Relaxed structures: Mo4SeTe7

Biaxial strain was applied to Mo4SeTe7 in the (001) plane. Positive strain is tensile. Indices refer to the conventional cell of the ordered crystal (Pm). On the hexagonal axes of the simpler crystal in which Se and Te aren't told apart, (001) is of the type {0001}. The atoms and the rest of the lattice relaxed, so that the only stress is the imposed one.

Mo4SeTe7 (Pm), -0.8% biaxial strain in the (001) plane, relaxed in rev-vdW-DF2 (VASP):
{"group": "Pm", "cell": {"a": 6.02, "b": 3.476, "c": 14.037, "beta": 90.04}, "sites": [["Mo", "1a", 0.6665, 0, 0.7511], ["Mo", "1a", 0.9934, 0, 0.2456], ["Mo", "1b", 0.1675, 0.5, 0.7518], ["Mo", "1b", 0.5058, 0.5, 0.2454], ["Se", "1a", 0.6658, 0, 0.1303], ["Te", "1a", 0.0007, 0, 0.6207], ["Te", "1a", 0.6655, 0, 0.379], ["Te", "1a", 0.9993, 0, 0.8822], ["Te", "1b", 0.1667, 0.5, 0.1157], ["Te", "1b", 0.1675, 0.5, 0.3749], ["Te", "1b", 0.4996, 0.5, 0.6204], ["Te", "1b", 0.5018, 0.5, 0.8827]]}

Mo4SeTe7 (Pm), -1.6% biaxial strain in the (001) plane, relaxed in rev-vdW-DF2 (VASP):
{"group": "Pm", "cell": {"a": 5.971, "b": 3.448, "c": 14.101, "beta": 90.04}, "sites": [["Mo", "1a", 0.6664, 0, 0.751], ["Mo", "1a", 0.9938, 0, 0.2457], ["Mo", "1b", 0.1675, 0.5, 0.7517], ["Mo", "1b", 0.5055, 0.5, 0.2455], ["Se", "1a", 0.6659, 0, 0.1303], ["Te", "1a", 0.0006, 0, 0.6204], ["Te", "1a", 0.6655, 0, 0.3792], ["Te", "1a", 0.9993, 0, 0.8823], ["Te", "1b", 0.1667, 0.5, 0.1156], ["Te", "1b", 0.1675, 0.5, 0.3753], ["Te", "1b", 0.4996, 0.5, 0.6201], ["Te", "1b", 0.5018, 0.5, 0.8828]]}

Mo4SeTe7 (Pm), -2.4% biaxial strain in the (001) plane, relaxed in rev-vdW-DF2 (VASP):
{"group": "Pm", "cell": {"a": 5.923, "b": 3.42, "c": 14.162, "beta": 90.04}, "sites": [["Mo", "1a", 0.6664, 0, 0.751], ["Mo", "1a", 0.9941, 0, 0.2457], ["Mo", "1b", 0.1675, 0.5, 0.7516], ["Mo", "1b", 0.5052, 0.5, 0.2455], ["Se", "1a", 0.6659, 0, 0.1302], ["Te", "1a", 0.0005, 0, 0.6202], ["Te", "1a", 0.6656, 0, 0.3794], ["Te", "1a", 0.9993, 0, 0.8825], ["Te", "1b", 0.1667, 0.5, 0.1154], ["Te", "1b", 0.1675, 0.5, 0.3757], ["Te", "1b", 0.4996, 0.5, 0.6199], ["Te", "1b", 0.5017, 0.5, 0.883]]}

Mo4SeTe7 (Pm), -2.4% biaxial strain in the (001) plane, other dimensions held, relaxed in rev-vdW-DF2 (VASP):
{"group": "Pm", "cell": {"a": 5.923, "b": 3.42, "c": 13.986, "beta": 90.03}, "sites": [["Mo", "1a", 0.6663, 0, 0.751], ["Mo", "1a", 0.9939, 0, 0.2457], ["Mo", "1b", 0.1676, 0.5, 0.7518], ["Mo", "1b", 0.5054, 0.5, 0.2454], ["Se", "1a", 0.6659, 0, 0.1286], ["Te", "1a", 0.0007, 0, 0.6188], ["Te", "1a", 0.6655, 0, 0.3808], ["Te", "1a", 0.9991, 0, 0.884], ["Te", "1b", 0.1666, 0.5, 0.114], ["Te", "1b", 0.1675, 0.5, 0.377], ["Te", "1b", 0.4996, 0.5, 0.6185], ["Te", "1b", 0.502, 0.5, 0.8846]]}
